Relaxed structures: InGaSb2

Films of InGaSb2 with (100) faces were cut to different thicknesses. Each has the bulk's composition, and bare surfaces. Indices refer to the conventional cell of the ordered crystal (Pmn21). The in-plane lattice was held at the bulk's, and all atoms relaxed.

The (100) surface of InGaSb2 (Pmn21), 4.4 Å film, relaxed in LDA (VASP):
8
Lattice="7.6622 0 0 0 7.2543 0 0 0 15.1979" pbc="T T F"
Sb 6.816 0.959 6.113
Sb 4.51 4.76 6.312
In 6.742 3.446 7.313
Ga 4.735 7.157 7.269
Ga 2.927 3.53 7.929
In 0.92 7.073 7.885
Sb 3.152 1.132 8.886
Sb 0.846 4.586 9.085

The (100) surface of InGaSb2 (Pmn21), 6.6 Å film, relaxed in LDA (VASP):
12
Lattice="7.6622 0 0 0 7.2543 0 0 0 17.3958" pbc="T T F"
Sb 7.079 0.812 6.169
Sb 4.194 4.676 6.332
In 6.617 3.446 6.895
Ga 4.83 7.1 7.028
In 0.497 0.144 8.698
Sb 3.216 1.116 8.698
Ga 3.378 3.805 8.698
Sb 0.792 4.578 8.698
Ga 4.83 7.1 10.367
In 6.617 3.446 10.501
Sb 4.194 4.676 11.064
Sb 7.079 0.812 11.226

The (100) surface of InGaSb2 (Pmn21), 8.8 Å film, relaxed in LDA (VASP):
16
Lattice="7.6622 0 0 0 7.2543 0 0 0 19.5937" pbc="T T F"
Sb 7.051 0.808 6.099
Sb 4.27 4.663 6.395
In 6.639 3.382 7.012
Ga 4.884 7.077 7.109
In 0.592 0.095 8.534
Sb 3.245 1.075 8.711
Ga 3.319 3.739 8.669
Sb 0.796 4.552 8.747
Sb 6.866 0.925 10.847
Ga 4.344 0.112 10.924
Sb 4.417 4.702 10.883
In 7.07 3.723 11.06
Ga 2.778 3.45 12.484
In 1.024 7.009 12.582
Sb 3.393 1.036 13.199
Sb 0.611 4.435 13.495
